Relaxed structures: Al3BN2P2

In Al3BN2P2, every Al atom was replaced by Ga or In. Each began in the structure of Al3BN2P2, and the atoms and the lattice relaxed within its symmetry.

Al3BN2P2 (P-4m2), relaxed in AM05 (VASP):
{"group": "P-4m2", "cell": {"a": 3.321, "c": 9.313}, "sites": [["Al", "1b", 0.5, 0.5, 0], ["Al", "2e", 0, 0, 0.2138], ["B", "1c", 0.5, 0.5, 0.5], ["N", "2g", 0, 0.5, 0.1053], ["P", "2g", 0, 0.5, 0.6168]]}

Al3BN2P2 (P-4m2), relaxed in OFR2 (VASP):
{"group": "P-4m2", "cell": {"a": 3.324, "c": 9.334}, "sites": [["Al", "1b", 0.5, 0.5, 0], ["Al", "2e", 0, 0, 0.2144], ["B", "1c", 0.5, 0.5, 0.5], ["N", "2g", 0, 0.5, 0.1054], ["P", "2g", 0, 0.5, 0.618]]}

Ga3BN2P2 (P-4m2), relaxed in AM05 (VASP):
{"group": "P-4m2", "cell": {"a": 3.346, "c": 9.521}, "sites": [["B", "1c", 0.5, 0.5, 0.5], ["Ga", "1b", 0.5, 0.5, 0], ["Ga", "2e", 0, 0, 0.2239], ["N", "2g", 0, 0.5, 0.1107], ["P", "2g", 0, 0.5, 0.6139]]}

Ga3BN2P2 (P-4m2), relaxed in OFR2 (VASP):
{"group": "P-4m2", "cell": {"a": 3.355, "c": 9.523}, "sites": [["B", "1c", 0.5, 0.5, 0.5], ["Ga", "1b", 0.5, 0.5, 0], ["Ga", "2e", 0, 0, 0.2236], ["N", "2g", 0, 0.5, 0.1105], ["P", "2g", 0, 0.5, 0.6152]]}

In3BN2P2 (P-4m2), relaxed in AM05 (VASP):
{"group": "P-4m2", "cell": {"a": 3.534, "c": 10.623}, "sites": [["B", "1c", 0.5, 0.5, 0.5], ["In", "1b", 0.5, 0.5, 0], ["In", "2e", 0, 0, 0.2359], ["N", "2g", 0, 0.5, 0.1179], ["P", "2g", 0, 0.5, 0.5984]]}

In3BN2P2 (P-4m2), relaxed in OFR2 (VASP):
{"group": "P-4m2", "cell": {"a": 3.547, "c": 10.63}, "sites": [["B", "1c", 0.5, 0.5, 0.5], ["In", "1b", 0.5, 0.5, 0], ["In", "2e", 0, 0, 0.2353], ["N", "2g", 0, 0.5, 0.1174], ["P", "2g", 0, 0.5, 0.5998]]}

Ga3BN2P2 (P-4m2), held on the lattice of Al3BN2P2, relaxed in AM05 (VASP):
{"group": "P-4m2", "cell": {"a": 3.321, "c": 9.314}, "sites": [["B", "1c", 0.5, 0.5, 0.5], ["Ga", "1b", 0.5, 0.5, 0], ["Ga", "2e", 0, 0, 0.2231], ["N", "2g", 0, 0.5, 0.1102], ["P", "2g", 0, 0.5, 0.614]]}

Ga3BN2P2 (P-4m2), held on the lattice of Al3BN2P2, relaxed in OFR2 (VASP):
{"group": "P-4m2", "cell": {"a": 3.325, "c": 9.334}, "sites": [["B", "1c", 0.5, 0.5, 0.5], ["Ga", "1b", 0.5, 0.5, 0], ["Ga", "2e", 0, 0, 0.223], ["N", "2g", 0, 0.5, 0.1101], ["P", "2g", 0, 0.5, 0.6152]]}
